Relaxed structures: ZrGeO4

Shear strain was applied to ZrGeO4 between [1-100] and [0001]. The strain is the decrease of the right angle between them, in hundredths of a radian. Indices refer to the conventional cell of the ordered crystal (R-3m). Only the atoms relaxed in the strained cells.

ZrGeO4 (R-3m), unstable to distortion according to a learned potential, relaxed in LDA (SIESTA):
{"group": "R-3m", "cell": {"a": 6.018, "c": 29.152}, "sites": [["Ge", "6c", 0, 0, 0.0595], ["O", "3a", 0, 0, 0], ["O", "3b", 0, 0, 0.5], ["O", "18h", 0.0183, 0.5092, 0.746], ["Zr", "6c", 0, 0, 0.4335]]}

ZrGeO4 (R-3m), +1.2% shear strain between [1-100] and [0001], relaxed in r2SCAN (VASP):
{"group": "C2/m", "cell": {"a": 10.452, "b": 6.034, "c": 10.32, "beta": 109.04}, "sites": [["Ge", "4i", 0.0596, 0, 0.1769], ["O", "2a", 0, 0, 0], ["O", "2d", 0, 0.5, 0.5], ["O", "4i", 0.2354, 0, 0.235], ["O", "8j", 0.0008, 0.2352, 0.2363], ["Zr", "4i", 0.0671, 0.5, 0.7003]]}

ZrGeO4 (R-3m), +1.2% shear strain between [1-100] and [0001], relaxed in PBEsol (VASP):
{"group": "C2/m", "cell": {"a": 10.443, "b": 6.029, "c": 10.311, "beta": 109.04}, "sites": [["Ge", "4i", 0.0594, 0, 0.1772], ["O", "2a", 0, 0, 0], ["O", "2d", 0, 0.5, 0.5], ["O", "4i", 0.2356, 0, 0.2359], ["O", "8j", 0.0003, 0.2358, 0.2367], ["Zr", "4i", 0.0674, 0.5, 0.6999]]}

ZrGeO4 (R-3m), +1.2% shear strain between [1-100] and [0001], relaxed in LDA (SIESTA):
{"group": "C2/m", "cell": {"a": 10.424, "b": 6.018, "c": 10.281, "beta": 109.06}, "sites": [["Ge", "4i", 0.0599, 0, 0.1785], ["O", "2a", 0, 0, 0], ["O", "2d", 0, 0.5, 0.5], ["O", "4i", 0.2366, 0, 0.2374], ["O", "8j", 0.0007, 0.2364, 0.2382], ["Zr", "4i", 0.0671, 0.5, 0.6994]]}

ZrGeO4 (R-3m), +2.4% shear strain between [1-100] and [0001], relaxed in r2SCAN (VASP):
{"group": "C2/m", "cell": {"a": 10.452, "b": 6.034, "c": 10.281, "beta": 108.43}, "sites": [["Ge", "4i", 0.0601, 0, 0.1768], ["O", "2a", 0, 0, 0], ["O", "2d", 0, 0.5, 0.5], ["O", "4i", 0.2352, 0, 0.2344], ["O", "8j", 0.0011, 0.2353, 0.2366], ["Zr", "4i", 0.0677, 0.5, 0.7003]]}

ZrGeO4 (R-3m), +2.4% shear strain between [1-100] and [0001], relaxed in PBEsol (VASP):
{"group": "C2/m", "cell": {"a": 10.444, "b": 6.029, "c": 10.272, "beta": 108.43}, "sites": [["Ge", "4i", 0.0595, 0, 0.1772], ["O", "2a", 0, 0, 0], ["O", "2d", 0, 0.5, 0.5], ["O", "4i", 0.2351, 0, 0.2357], ["O", "8j", 0, 0.2359, 0.2369], ["Zr", "4i", 0.0683, 0.5, 0.6999]]}

ZrGeO4 (R-3m), +2.4% shear strain between [1-100] and [0001], relaxed in LDA (SIESTA):
{"group": "C2/m", "cell": {"a": 10.424, "b": 6.018, "c": 10.242, "beta": 108.45}, "sites": [["Ge", "4i", 0.0599, 0, 0.1784], ["O", "2a", 0, 0, 0], ["O", "2d", 0, 0.5, 0.5], ["O", "4i", 0.236, 0, 0.2372], ["O", "8j", 0.0003, 0.2365, 0.2383], ["Zr", "4i", 0.0682, 0.5, 0.6994]]}

ZrGeO4 (R-3m), +3.6% shear strain between [1-100] and [0001], relaxed in r2SCAN (VASP):
{"group": "C2/m", "cell": {"a": 10.453, "b": 6.034, "c": 10.242, "beta": 107.81}, "sites": [["Ge", "4i", 0.0603, 0, 0.1768], ["O", "2a", 0, 0, 0], ["O", "2d", 0, 0.5, 0.5], ["O", "4i", 0.2349, 0, 0.2338], ["O", "8j", 0.001, 0.2354, 0.2368], ["Zr", "4i", 0.0685, 0.5, 0.7002]]}

ZrGeO4 (R-3m), +3.6% shear strain between [1-100] and [0001], relaxed in PBEsol (VASP):
{"group": "C2/m", "cell": {"a": 10.445, "b": 6.029, "c": 10.234, "beta": 107.81}, "sites": [["Ge", "4i", 0.0598, 0, 0.1772], ["O", "2a", 0, 0, 0], ["O", "2d", 0, 0.5, 0.5], ["O", "4i", 0.2348, 0, 0.2353], ["O", "8j", 0, 0.236, 0.7629], ["Zr", "4i", 0.0691, 0.5, 0.6998]]}

ZrGeO4 (R-3m), +3.6% shear strain between [1-100] and [0001], relaxed in LDA (SIESTA):
{"group": "C2/m", "cell": {"a": 10.425, "b": 6.018, "c": 10.203, "beta": 107.84}, "sites": [["Ge", "4i", 0.0602, 0, 0.1784], ["O", "2a", 0, 0, 0], ["O", "2d", 0, 0.5, 0.5], ["O", "4i", 0.2356, 0, 0.2368], ["O", "8j", 0.0002, 0.2366, 0.2385], ["Zr", "4i", 0.069, 0.5, 0.6993]]}
